Sn2Te2Se (Cmc21)

This crystal was derived from Ge2Te2Se (Cmc21) by replacing Ge by Sn.

We optimised the atoms and lattice with plane-wave PBEsol in VASP, keeping the symmetry. For comparison we relaxed it with the machine-learned potential SevenNet-l3i5.

Computing times, on virtual CPUs of a shared Intel Xeon server
Method | k-points | One run
PBEsol (VASP) | 8×6×8 | 3.5 min on 6 CPUs
SevenNet-l3i5 | n/a | under 1 s on 1 CPU
One run is the wall time to compute the 10-atom cell from scratch, at fixed geometry with those k-points, plus any analysis of its bands, orbitals and charges, which differs between methods.

The relaxed crystal lies within 0.1 Å of the higher symmetry Cmcm. In a test of crystals so near a higher symmetry, about one in twenty had stopped over 1 meV per atom short of its minimum. The density of states is a broadened average over interpolated bands, and can be 20% or more from the value at the Fermi level itself.

The crystal is orthorhombic (Cmc21). Its primitive cell in POSCAR format:
Sn2Te2Se
1.0
4.1439 0 0
0 0 5.9545
2.0719 -11.7719 0
Sn Se Te
4 2 4
Direct
0.1018 0.5321 0.7963
0.8982 0.0321 0.2037
0.31 0.5348 0.38
0.69 0.0348 0.62
0.1102 0.0351 0.7795
0.8898 0.5351 0.2205
0.2954 0.035 0.4092
0.7046 0.535 0.5908
0.4908 0.0322 0.0183
0.5092 0.5322 0.9817

At 0 K, SevenNet-l3i5 finds no imaginary vibration in a supercell of 80 atoms.

Formation energy (eV/atom): PBEsol gives −0.258, SevenNet-l3i5 gives −0.276
Volume per atom (Å³): PBEsol gives 29.05, SevenNet-l3i5 gives 31.08
Bulk modulus (GPa): SevenNet-l3i5 gives 30
Density of states at E_F (states/eV per atom): PBEsol gives 0.52

It has no band gap in PBEsol, and the states at the Fermi level are mainly Te p and Sn s.